Relaxed structures: Ag6InSb

In Ag6InSb, one Ag atom in 18 (site 1 of 2) was replaced by Mg, Cu or Cd. All runs used one cell of 24 atoms, in which the atoms and the lattice relaxed.

Ag6InSb (P-6m2), relaxed in PBEsol (VASP):
{"group": "P-6m2", "cell": {"a": 5.959, "c": 4.734}, "sites": [["Ag", "3j", 0.5047, 0.0095, 0], ["Ag", "3k", 0.3363, 0.1682, 0.5], ["In", "1a", 0, 0, 0], ["Sb", "1d", "1/3", "2/3", 0.5]]}

Ag6InSb (P-6m2), relaxed in SOGGA (VASP):
{"group": "P-6m2", "cell": {"a": 5.922, "c": 4.714}, "sites": [["Ag", "3j", 0.5043, 0.0086, 0], ["Ag", "3k", 0.3362, 0.1681, 0.5], ["In", "1a", 0, 0, 0], ["Sb", "1d", "1/3", "2/3", 0.5]]}

Mg substituting for Ag (site 1 of 2) in Ag6InSb (P-6m2), 1 in 18, relaxed in r2SCAN (VASP):
24
Lattice="6.072 0.0267 4.7527 -3.0129 5.2719 4.7527 -3.057 -5.2948 4.7499" pbc="T T T"
Ag -3.032 0.052 4.748
Ag -1.561 2.586 4.747
Mg -1.436 -2.7 4.751
Ag 1.437 -2.658 4.755
In 0.032 0.032 4.757
Ag 3.053 0.087 4.757
Ag 1.589 2.615 4.753
Ag -1.515 -4.395 7.119
Ag 1.481 -4.379 7.121
Sb -3.043 -1.768 7.131
Ag -0.011 -1.757 7.129
Sb 3.025 -1.747 7.124
Ag -1.536 0.885 7.133
Ag 1.535 0.908 7.134
Ag 4.557 0.902 7.129
Ag -3.02 3.488 7.136
Sb 0.004 3.531 7.129
Ag 3.042 3.516 7.123
Ag 1.454 -2.667 9.507
In -0.009 0.009 9.504
Ag -3.048 0.063 9.5
Ag 1.59 2.617 9.504
In 3.048 5.256 9.5
Ag 1.52 0.893 11.879

Mg substituting for Ag (site 1 of 2) in Ag6InSb (P-6m2), 1 in 18, relaxed in PBEsol (VASP):
24
Lattice="5.9736 0.0234 4.7225 -2.9665 5.185 4.7225 -3.0054 -5.2055 4.7204" pbc="T T T"
Mg -1.394 -2.665 4.721
Ag 1.444 -2.606 4.724
Ag -2.982 0.034 4.722
In 0.029 0.043 4.725
Ag 2.998 0.076 4.722
Ag -1.533 2.552 4.722
Ag -1.487 -4.321 7.071
Ag 1.454 -4.301 7.075
Sb -3.012 -1.738 7.099
Ag -0.014 -1.729 7.081
Sb 2.968 -1.704 7.066
Ag -1.519 0.872 7.089
Ag 1.513 0.896 7.089
Ag 4.475 0.889 7.083
Ag -2.973 3.429 7.094
Sb 0.01 3.467 7.083
Ag 2.988 3.451 7.078
Ag -1.449 -2.624 9.438
Ag 1.448 -2.615 9.443
Ag -2.993 0.033 9.441
In -0.004 0.005 9.444
Ag 1.55 2.571 9.45
In 2.985 5.163 9.442
Ag 1.492 0.88 11.806

Mg substituting for Ag (site 1 of 2) in Ag6InSb (P-6m2), 1 in 18, relaxed in SOGGA (VASP):
24
Lattice="5.9377 0.0192 4.7069 -2.9522 5.1518 4.7069 -2.9841 -5.1687 4.7051" pbc="T T T"
Mg -1.39 -2.643 4.706
Ag 1.441 -2.585 4.707
Ag -2.965 0.03 4.705
In 0.027 0.041 4.71
Ag 2.979 0.068 4.707
Ag -1.521 2.539 4.707
Sb 2.95 -1.693 7.037
Ag -1.477 -4.294 7.052
Ag 1.448 -4.274 7.053
Sb -2.994 -1.725 7.081
Ag -0.011 -1.719 7.061
Ag -1.51 0.867 7.065
Ag 1.502 0.886 7.065
Ag 4.447 0.881 7.06
Ag -2.955 3.41 7.066
Sb 0.01 3.442 7.06
Ag 2.969 3.428 7.055
Ag -1.443 -2.604 9.407
Ag 1.446 -2.596 9.413
Ag -2.976 0.028 9.411
In -0.007 0.006 9.413
Ag 1.536 2.555 9.418
In 2.964 5.128 9.41
Ag 1.485 0.872 11.764

Cu substituting for Ag (site 1 of 2) in Ag6InSb (P-6m2), 1 in 18, relaxed in r2SCAN (VASP):
24
Lattice="6.0386 -0.0097 4.7496 -3.0277 5.2247 4.7496 -3.0102 -5.2138 4.7488" pbc="T T T"
Cu -1.436 -2.646 4.749
In -0.024 -0.039 4.742
Ag -1.551 2.602 4.739
Ag 1.542 2.571 4.749
In -2.988 -5.173 4.756
Ag 1.418 -2.639 4.761
Ag 3.01 0.033 4.76
Sb -2.963 -1.759 7.042
Ag 1.512 -4.353 7.125
Ag -1.483 -4.317 7.095
Ag -0.009 -1.771 7.093
Ag -1.512 0.879 7.123
Ag 1.516 0.862 7.121
Ag 4.511 0.873 7.124
Sb -0.017 3.487 7.124
Ag 3.023 3.471 7.128
Sb 3.071 -1.778 7.206
Ag -4.508 0.904 7.155
Ag -3.04 3.454 7.153
Ag 1.446 -2.645 9.494
In -0.007 0.005 9.499
Ag -3.044 0.103 9.487
Ag 3.014 0.072 9.503
Ag 1.555 2.594 9.5

Cu substituting for Ag (site 1 of 2) in Ag6InSb (P-6m2), 1 in 18, relaxed in PBEsol (VASP):
24
Lattice="5.9481 -0.0114 4.7054 -2.9839 5.1455 4.7054 -2.964 -5.1339 4.7053" pbc="T T T"
Ag -0.011 -1.742 2.381
In -2.947 -5.097 4.713
Cu -1.419 -2.603 4.705
Ag 1.412 -2.594 4.716
In -0.024 -0.033 4.698
Ag 2.963 0.024 4.714
Ag -2.977 0.061 4.71
Ag 1.513 2.538 4.703
Ag -1.524 2.568 4.697
Ag -1.46 -4.253 7.03
Sb -2.926 -1.727 6.99
Ag -0.006 -1.744 7.029
Ag 1.485 -4.287 7.06
Sb 3.017 -1.747 7.126
Ag 1.497 0.85 7.056
Ag -4.441 0.889 7.087
Ag -1.493 0.869 7.056
Ag 4.441 0.859 7.058
Sb -0.014 3.431 7.058
Ag 2.977 3.413 7.061
Ag 1.442 -2.598 9.406
In -0.008 0.005 9.411
Ag -2.996 0.086 9.4
Ag 1.523 2.555 9.413

Cu substituting for Ag (site 1 of 2) in Ag6InSb (P-6m2), 1 in 18, relaxed in SOGGA (VASP):
24
Lattice="5.9091 -0.0091 4.6894 -2.9624 5.1129 4.6894 -2.9458 -5.1022 4.6883" pbc="T T T"
In -2.928 -5.066 4.696
Cu -1.424 -2.579 4.689
Ag 1.406 -2.577 4.698
In -0.022 -0.033 4.681
Ag 2.946 0.023 4.697
Ag -2.957 0.051 4.693
Ag 1.501 2.526 4.686
Ag -1.51 2.55 4.682
Ag 1.476 -4.258 7.036
Ag -1.451 -4.227 7.006
Sb -2.911 -1.715 6.971
Ag -0.006 -1.732 7.004
Ag 1.487 0.847 7.031
Ag -1.482 0.862 7.03
Ag 4.413 0.855 7.034
Sb -0.012 3.41 7.034
Ag 2.957 3.393 7.037
Sb 2.994 -1.732 7.096
Ag -4.411 0.883 7.063
Ag -2.973 3.381 7.061
Ag 1.441 -2.576 9.374
In -0.007 0.005 9.378
Ag -2.973 0.082 9.368
Ag 1.51 2.541 9.382

Cd substituting for Ag (site 1 of 2) in Ag6InSb (P-6m2), 1 in 18, relaxed in r2SCAN (VASP):
24
Lattice="6.0943 0.0071 4.7641 -3.041 5.2813 4.7641 -3.048 -5.2794 4.7575" pbc="T T T"
Ag 1.532 0.871 2.388
Cd -1.38 -2.721 4.76
In 0.016 0.055 4.768
Ag 3.043 0.089 4.76
Ag -1.595 2.605 4.766
Ag 1.505 -4.377 7.139
Sb 3.022 -1.735 7.126
Ag -1.544 0.891 7.144
Ag 1.538 0.908 7.146
Ag 4.561 0.894 7.145
Ag -3.028 3.522 7.138
Sb 0.005 3.525 7.145
Ag 3.038 3.505 7.144
Sb -3.074 -1.745 7.157
Ag 0.013 -1.741 7.15
Ag -1.459 -2.657 9.51
Ag 1.462 -2.664 9.526
Ag -3.025 0.028 9.529
In -0.003 0.01 9.524
Ag 3.045 0.078 9.522
Ag -1.529 2.618 9.519
Ag 1.578 2.604 9.538
In 3.015 5.25 9.522
Ag 1.521 0.872 11.897

Cd substituting for Ag (site 1 of 2) in Ag6InSb (P-6m2), 1 in 18, relaxed in PBEsol (VASP):
24
Lattice="5.9861 0.0045 4.7407 -2.9892 5.1864 4.7407 -2.9941 -5.186 4.7371" pbc="T T T"
Ag 1.508 0.863 2.375
Cd -1.37 -2.665 4.738
In 0.018 0.052 4.745
Ag 2.99 0.076 4.732
Ag -1.559 2.56 4.748
Ag 1.478 -4.3 7.105
Sb -3.026 -1.714 7.139
Ag 0.004 -1.727 7.121
Sb 2.964 -1.702 7.078
Ag -1.52 0.872 7.112
Ag 1.512 0.889 7.113
Ag 4.472 0.88 7.111
Ag 2.984 3.439 7.108
Ag -2.982 3.451 7.106
Sb 0.001 3.461 7.111
Ag -1.441 -2.605 9.472
Ag 1.459 -2.611 9.481
Ag -2.977 0.016 9.487
In -0.001 0.005 9.479
Ag 2.994 0.049 9.477
Ag -1.499 2.577 9.471
Ag 1.539 2.557 9.486
In 2.961 5.151 9.476
Ag 1.501 0.867 11.838

Cd substituting for Ag (site 1 of 2) in Ag6InSb (P-6m2), 1 in 18, relaxed in SOGGA (VASP):
24
Lattice="5.9472 0.0058 4.7246 -2.9685 5.1533 4.7246 -2.9751 -5.153 4.72" pbc="T T T"
Ag 1.496 0.858 2.367
Cd -1.369 -2.643 4.722
Ag -2.971 0.037 4.721
In 0.017 0.05 4.729
Ag 2.972 0.072 4.715
Ag -1.544 2.546 4.732
Ag 1.469 -4.273 7.08
Sb -3.007 -1.704 7.117
Ag 0.002 -1.718 7.096
Sb 2.945 -1.689 7.05
Ag -1.508 0.867 7.088
Ag 1.501 0.881 7.089
Ag 4.443 0.876 7.086
Ag -2.963 3.431 7.08
Sb 0.004 3.439 7.086
Ag 2.967 3.421 7.083
Ag -1.436 -2.587 9.441
Ag 1.456 -2.591 9.446
In 0.001 0.005 9.446
Ag -1.487 2.563 9.438
In 2.945 5.121 9.443
Ag -2.958 0.014 9.454
Ag 1.527 2.545 9.451
Ag 1.493 0.866 11.797
